Relaxed structures: HgZnTe2

In HgZnTe2, a fraction x of the Hg atoms was replaced by Cd. Every composition used one cell of 8 atoms with 2 of these sites, and the atoms and the lattice relaxed.

HgZnTe2 (Cm), relaxed in HSE06 (our DFT code):
{"group": "Cm", "cell": {"a": 14.875, "b": 4.484, "c": 7.789, "beta": 99.79}, "sites": [["Hg", "2a", 0.2447, 0, 0.737], ["Hg", "2a", 0.4995, 0.5, 0.9993], ["Te", "2a", 0.1759, 0.5, 0.5357], ["Te", "2a", 0.1928, 0, 0.07], ["Te", "2a", 0.4309, 0.5, 0.317], ["Te", "2a", 0.4377, 0, 0.7924], ["Zn", "2a", 0.2487, 0.5, 0.2452], ["Zn", "2a", 0.4941, 0, 0.4864]]}

HgZnTe2 (Cm), relaxed in PBEsol (our DFT code):
{"group": "Cm", "cell": {"a": 14.712, "b": 4.436, "c": 7.707, "beta": 99.78}, "sites": [["Hg", "2a", 0, 0, 0.0008], ["Hg", "2a", 0.2448, 0, 0.7364], ["Te", "2a", 0.1749, 0.5, 0.5337], ["Te", "2a", 0.1938, 0, 0.0712], ["Te", "2a", 0.4303, 0.5, 0.3184], ["Te", "2a", 0.4381, 0, 0.7914], ["Zn", "2a", 0.2487, 0.5, 0.2455], ["Zn", "2a", 0.4938, 0, 0.4856]]}

HgZnTe2 (Cm), relaxed in r2SCAN (our DFT code):
{"group": "Cm", "cell": {"a": 14.838, "b": 4.47, "c": 7.782, "beta": 99.73}, "sites": [["Hg", "2a", 0.0001, 0, 0.0013], ["Hg", "2a", 0.2448, 0, 0.7362], ["Te", "2a", 0.1747, 0.5, 0.533], ["Te", "2a", 0.194, 0, 0.0713], ["Te", "2a", 0.4302, 0.5, 0.3187], ["Te", "2a", 0.4383, 0, 0.7911], ["Zn", "2a", 0.2487, 0.5, 0.2456], ["Zn", "2a", 0.4937, 0, 0.4859]]}

HgZnTe2 (Cm), relaxed in LDA (VASP):
{"group": "Cm", "cell": {"a": 14.577, "b": 4.395, "c": 7.635, "beta": 99.79}, "sites": [["Hg", "2a", 0.0001, 0, 0.0012], ["Hg", "2a", 0.2448, 0, 0.7363], ["Te", "2a", 0.1747, 0.5, 0.5331], ["Te", "2a", 0.194, 0, 0.0716], ["Te", "2a", 0.4301, 0.5, 0.3188], ["Te", "2a", 0.4383, 0, 0.791], ["Zn", "2a", 0.2487, 0.5, 0.2456], ["Zn", "2a", 0.4937, 0, 0.4853]]}

HgZnTe2 (Cm), relaxed in B3LYP (our DFT code):
{"group": "Cm", "cell": {"a": 15.158, "b": 4.566, "c": 7.944, "beta": 99.74}, "sites": [["Hg", "2a", 0.2445, 0, 0.7373], ["Hg", "2a", 0.4997, 0.5, 0.9988], ["Te", "2a", 0.1755, 0.5, 0.535], ["Te", "2a", 0.1933, 0, 0.0711], ["Te", "2a", 0.4307, 0.5, 0.3171], ["Te", "2a", 0.4378, 0, 0.7912], ["Zn", "2a", 0.2489, 0.5, 0.2461], ["Zn", "2a", 0.494, 0, 0.4863]]}

CdHgZn2Te4 (Cm), relaxed in HSE06 (our DFT code):
{"group": "Cm", "cell": {"a": 14.871, "b": 4.482, "c": 7.798, "beta": 99.79}, "sites": [["Cd", "2a", 0.4993, 0.5, 0.9979], ["Hg", "2a", 0.2444, 0, 0.7376], ["Te", "2a", 0.176, 0.5, 0.536], ["Te", "2a", 0.1927, 0, 0.0706], ["Te", "2a", 0.4311, 0.5, 0.3164], ["Te", "2a", 0.4377, 0, 0.7921], ["Zn", "2a", 0.2491, 0.5, 0.2459], ["Zn", "2a", 0.4939, 0, 0.4864]]}

CdHgZn2Te4 (Cm), relaxed in r2SCAN (our DFT code):
{"group": "Cm", "cell": {"a": 14.826, "b": 4.468, "c": 7.787, "beta": 99.73}, "sites": [["Cd", "2a", 0.4996, 0.5, 0.9989], ["Hg", "2a", 0.2444, 0, 0.7376], ["Te", "2a", 0.175, 0.5, 0.5336], ["Te", "2a", 0.1934, 0, 0.0723], ["Te", "2a", 0.4307, 0.5, 0.3171], ["Te", "2a", 0.4386, 0, 0.7912], ["Zn", "2a", 0.2492, 0.5, 0.2464], ["Zn", "2a", 0.4935, 0, 0.4857]]}

CdHgZn2Te4 (Cm), relaxed in LDA (VASP):
{"group": "Cm", "cell": {"a": 14.556, "b": 4.389, "c": 7.636, "beta": 99.79}, "sites": [["Cd", "2a", 0.4995, 0.5, 0.9992], ["Hg", "2a", 0.2447, 0, 0.7379], ["Te", "2a", 0.175, 0.5, 0.5337], ["Te", "2a", 0.1931, 0, 0.0724], ["Te", "2a", 0.4306, 0.5, 0.317], ["Te", "2a", 0.4389, 0, 0.7915], ["Zn", "2a", 0.249, 0.5, 0.2462], ["Zn", "2a", 0.4936, 0, 0.4851]]}

CdHgZn2Te4 (Cm), relaxed in B3LYP (our DFT code):
{"group": "Cm", "cell": {"a": 15.135, "b": 4.561, "c": 7.938, "beta": 99.77}, "sites": [["Cd", "2a", 0.4994, 0.5, 0.9976], ["Hg", "2a", 0.2446, 0, 0.738], ["Te", "2a", 0.1757, 0.5, 0.5352], ["Te", "2a", 0.1925, 0, 0.0713], ["Te", "2a", 0.431, 0.5, 0.3157], ["Te", "2a", 0.4384, 0, 0.7924], ["Zn", "2a", 0.2492, 0.5, 0.2462], ["Zn", "2a", 0.4938, 0, 0.4865]]}

CdZnTe2 (Cm), relaxed in LDA (CP2K):
{"group": "Cm", "cell": {"a": 14.595, "b": 4.395, "c": 7.666, "beta": 99.8}, "sites": [["Cd", "2a", 0.2447, 0, 0.7378], ["Cd", "2a", 0.4996, 0.5, 0.9992], ["Te", "2a", 0.1754, 0.5, 0.535], ["Te", "2a", 0.1934, 0, 0.0717], ["Te", "2a", 0.4305, 0.5, 0.3171], ["Te", "2a", 0.4382, 0, 0.7904], ["Zn", "2a", 0.2487, 0.5, 0.2466], ["Zn", "2a", 0.4939, 0, 0.4851]]}
